Trigonal KLi2Sb from first principles

This crystal was derived from KLi2P (R3m) by replacing P by Sb.

We optimised the atoms and lattice with plane-wave r2SCAN in VASP, keeping the symmetry. We then ran PBEsol+D3(BJ)+SOC (VASP) on the result. For comparison we relaxed it with the hybrid HSE06 (VASP) and PBEsol (Quantum ESPRESSO).

Computing times, on virtual CPUs of a shared Intel Xeon server
Method | k-points | One run
r2SCAN (VASP) | 9×9×9 | not given
PBEsol (Quantum ESPRESSO) | 9×9×9 | 4.1 min on 1 CPU
PBEsol+D3(BJ)+SOC (VASP) | 9×9×9 | not given
SCAN (VASP) | 9×9×9 | not given
MVS (VASP) | 9×9×9 | not given
B3LYP (VASP) | 4×4×4 | not given
HSE06 (VASP) | 4×4×4 | not given
One run is the wall time to compute the 4-atom cell from scratch, at fixed geometry with those k-points, plus any analysis of its bands, orbitals and charges, which differs between methods. Semilocal runs correct the energies, forces and stresses of B3LYP (VASP) and HSE06 (VASP) for a coarse k-mesh, and a single run's time leaves them out.

The HSE06 k-mesh is coarse, which can put its gap about 0.05 eV off.

Property | Method and value
Band gap (eV) | r2SCAN gives 0.78, HSE06 gives 0.95, PBEsol gives 0.41, PBEsol+D3(BJ)+SOC gives 0.21
Formation energy (eV/atom) | r2SCAN gives −0.678, HSE06 gives −0.630, PBEsol gives −0.547
Volume per atom (Å³) | r2SCAN gives 30.46, HSE06 gives 30.39, PBEsol gives 29.41
Bulk modulus (GPa) | PBEsol gives 18
Harmonic-mean electron mass (m_e) | r2SCAN gives 0.240, HSE06 gives 0.232, PBEsol gives 0.179
Shear modulus (GPa) | PBEsol gives 10
Highest TO phonon at Γ (cm⁻¹) | PBEsol gives 399

In r2SCAN the gap is nearly direct; the valence edge is mainly Sb p; the conduction edge is mainly Sb s and K s. The hybrid B3LYP in the program VASP disagrees on the band gap, giving 1.44 eV. MVS in the program VASP disagrees on the band gap, giving 1.23 eV.

At 0 K, r2SCAN finds no imaginary vibration at the zone centre.

data_KLi2Sb
_symmetry_space_group_name_H-M 'R3m'
_symmetry_Int_Tables_number 160
_cell_length_a 4.793
_cell_length_b 4.793
_cell_length_c 18.373
_cell_angle_alpha 90
_cell_angle_beta 90
_cell_angle_gamma 120
loop_
_atom_site_label
_atom_site_fract_x
_atom_site_fract_y
_atom_site_fract_z
Li1 0 0 0.1732
Li2 0 0 0.4797
Sb1 0 0 0.8083
K1 0 0 0.0015